Relaxed structures: BaPdZnAl

Films of BaPdZnAl with (11-20) faces were cut to different thicknesses. Each has the bulk's composition, and bare surfaces. The in-plane lattice was held at the bulk's, and all atoms relaxed.

The (11-20) surface of BaPdZnAl (R3m), 4.4 Å film, relaxed in r2SCAN:
8
Lattice="6.4889 0.0335 0 -2.9997 6.9782 0 0 0 15.1771" pbc="T T F"
Ba 4.939 3.359 6.27
Zn 1.848 2.2 6.48
Al 1.576 4.87 6.513
Pd 3.512 0.187 6.592
Pd 2.012 3.676 8.585
Al 3.076 1.381 8.664
Zn 0.348 5.69 8.697
Ba 3.439 6.848 8.907

The (11-20) surface of BaPdZnAl (R3m), 4.4 Å film, relaxed in PBEsol:
8
Lattice="6.3708 0.0034 0 -2.9771 6.9256 0 0 0 15.1771" pbc="T T F"
Ba 4.816 3.296 6.337
Zn 1.766 2.14 6.486
Al 1.536 4.825 6.475
Pd 3.492 0.199 6.62
Pd 2.004 3.662 8.557
Al 3.024 1.362 8.702
Zn 0.278 5.603 8.692
Ba 3.327 6.759 8.84

The (11-20) surface of BaPdZnAl (R3m), 4.4 Å film, relaxed in r2SCAN+SOC:
8
Lattice="6.4844 0.0313 0 -3 6.9788 0 0 0 15.1771" pbc="T T F"
Ba 4.934 3.357 6.271
Zn 1.846 2.198 6.481
Al 1.574 4.87 6.511
Pd 3.509 0.186 6.594
Pd 2.009 3.675 8.583
Al 3.073 1.381 8.666
Zn 0.346 5.688 8.697
Ba 3.434 6.847 8.906

The (11-20) surface of BaPdZnAl (R3m), 6.5 Å film, relaxed in r2SCAN:
12
Lattice="6.4889 0.0335 0 -2.9997 6.9782 0 0 0 17.3543" pbc="T T F"
Ba -1.525 3.57 5.867
Zn 1.913 2.181 6.581
Pd 0.069 6.849 7.066
Al 1.514 4.741 7.162
Ba 0.03 0.345 8.677
Al 3.448 1.638 8.677
Pd 3.378 4.066 8.677
Zn -0.641 4.973 8.677
Al 1.514 4.741 10.193
Pd 0.069 6.849 10.288
Zn 1.913 2.181 10.773
Ba -1.525 3.57 11.488

The (11-20) surface of BaPdZnAl (R3m), 6.5 Å film, relaxed in PBEsol:
12
Lattice="6.3708 0.0034 0 -2.9771 6.9256 0 0 0 17.3543" pbc="T T F"
Ba 4.853 3.522 5.906
Zn 1.855 2.159 6.588
Pd 0.025 6.785 7.049
Al 1.473 4.712 7.142
Ba 0.042 0.333 8.677
Al 3.397 1.597 8.677
Pd 3.301 4.019 8.677
Zn -0.648 4.926 8.677
Al 1.473 4.712 10.213
Pd 0.025 6.785 10.305
Zn 1.855 2.159 10.767
Ba 4.853 3.522 11.448

The (11-20) surface of BaPdZnAl (R3m), 6.5 Å film, relaxed in r2SCAN+SOC:
12
Lattice="6.4844 0.0313 0 -3 6.9788 0 0 0 17.3543" pbc="T T F"
Ba -1.526 3.574 5.865
Zn 1.91 2.18 6.581
Pd 0.068 6.847 7.065
Al 1.513 4.739 7.162
Ba 0.026 0.346 8.677
Al 3.442 1.636 8.677
Pd 3.378 4.063 8.677
Zn -0.642 4.973 8.677
Al 1.513 4.739 10.192
Pd 0.068 6.847 10.289
Zn 1.91 2.18 10.773
Ba -1.526 3.574 11.489

The (11-20) surface of BaPdZnAl (R3m), 8.7 Å film, relaxed in r2SCAN:
16
Lattice="6.4889 0.0335 0 -2.9997 6.9782 0 0 0 19.5314" pbc="T T F"
Ba 4.689 3.255 5.883
Zn 1.688 2.25 6.646
Al 1.244 4.781 6.596
Pd 3.031 0.023 6.701
Al 3.429 1.488 8.613
Ba -2.745 6.825 8.556
Pd 2.349 3.809 8.694
Zn 0.576 5.746 8.833
Zn 2.076 2.257 10.699
Pd 3.849 0.319 10.837
Al 1.929 4.978 10.919
Ba -1.245 3.335 10.976
Pd 1.531 3.512 12.83
Al 2.744 1.292 12.935
Zn 0.188 5.74 12.885
Ba 3.189 6.744 13.648

The (11-20) surface of BaPdZnAl (R3m), 8.7 Å film, relaxed in PBEsol:
16
Lattice="6.3708 0.0034 0 -2.9771 6.9256 0 0 0 19.5314" pbc="T T F"
Ba 4.649 3.346 6.046
Zn 1.666 2.199 6.618
Al 1.335 4.765 6.582
Pd -0.017 6.887 6.713
Al 3.337 1.426 8.619
Ba -2.787 6.825 8.593
Pd 2.279 3.727 8.718
Zn 0.433 5.595 8.825
Zn 1.922 2.132 10.706
Pd 3.767 0.264 10.813
Ba -1.299 3.362 10.938
Al 1.849 4.889 10.912
Pd 1.472 3.424 12.819
Al 2.824 1.302 12.95
Zn 0.177 5.662 12.914
Ba 3.16 6.809 13.486

The (11-20) surface of BaPdZnAl (R3m), 8.7 Å film, relaxed in r2SCAN+SOC:
16
Lattice="6.4844 0.0313 0 -3 6.9788 0 0 0 19.5314" pbc="T T F"
Ba 4.694 3.263 5.891
Zn 1.693 2.25 6.642
Al 1.256 4.783 6.592
Pd 3.035 0.021 6.698
Al 3.417 1.485 8.613
Ba -2.754 6.83 8.555
Pd 2.337 3.802 8.699
Zn 0.562 5.738 8.828
Zn 2.062 2.248 10.704
Pd 3.837 0.312 10.832
Al 1.917 4.974 10.919
Ba -1.254 3.34 10.976
Pd 1.535 3.51 12.833
Al 2.756 1.293 12.939
Zn 0.193 5.74 12.889
Ba 3.194 6.752 13.641

The (11-20) surface of BaPdZnAl (R3m), 10.9 Å film, relaxed in r2SCAN:
20
Lattice="6.4889 0.0335 0 -2.9997 6.9782 0 0 0 21.7086" pbc="T T F"
Ba 4.635 3.217 5.881
Al 1.21 4.775 6.541
Zn 1.645 2.245 6.606
Pd 3.052 0.058 6.679
Ba -2.84 6.824 8.38
Al 3.302 1.451 8.678
Pd 2.285 3.77 8.678
Zn 0.479 5.686 8.784
Pd 3.564 0.171 10.854
Zn 2.107 2.309 10.854
Ba -1.22 3.431 10.854
Al 1.918 4.972 10.854
Zn 0.479 5.686 12.925
Al 3.302 1.451 13.031
Pd 2.285 3.77 13.03
Ba -2.84 6.824 13.329
Pd 3.052 0.058 15.029
Zn 1.645 2.245 15.102
Al 1.21 4.775 15.167
Ba 4.635 3.217 15.828

The (11-20) surface of BaPdZnAl (R3m), 10.9 Å film, relaxed in PBEsol:
20
Lattice="6.3708 0.0034 0 -2.9771 6.9256 0 0 0 21.7086" pbc="T T F"
Ba 4.592 3.269 6.052
Al 1.284 4.765 6.548
Zn 1.624 2.201 6.612
Pd 2.99 0.021 6.704
Ba -2.832 6.83 8.477
Al 3.261 1.398 8.706
Pd 2.258 3.72 8.69
Zn 0.361 5.548 8.773
Pd 3.386 0.081 10.854
Zn 1.975 2.238 10.854
Ba -1.279 3.43 10.854
Al 1.825 4.895 10.854
Zn 0.361 5.548 12.935
Al 3.261 1.398 13.003
Pd 2.258 3.72 13.019
Ba -2.832 6.83 13.231
Pd 2.99 0.021 15.004
Zn 1.624 2.201 15.097
Al 1.284 4.765 15.161
Ba 4.592 3.269 15.657

The (11-20) surface of BaPdZnAl (R3m), 10.9 Å film, relaxed in r2SCAN+SOC:
20
Lattice="6.4844 0.0313 0 -3 6.9788 0 0 0 21.7086" pbc="T T F"
Ba 4.633 3.214 5.881
Al 1.209 4.774 6.542
Zn 1.644 2.244 6.604
Pd 3.049 0.057 6.678
Ba -2.841 6.825 8.378
Al 3.298 1.45 8.677
Pd 2.277 3.767 8.68
Zn 0.477 5.688 8.783
Pd 3.565 0.172 10.854
Zn 2.104 2.307 10.854
Ba -1.22 3.432 10.854
Al 1.916 4.972 10.854
Zn 0.477 5.688 12.925
Al 3.298 1.45 13.031
Pd 2.277 3.767 13.029
Ba -2.841 6.825 13.331
Pd 3.049 0.057 15.031
Zn 1.644 2.244 15.105
Al 1.209 4.774 15.166
Ba 4.633 3.214 15.827
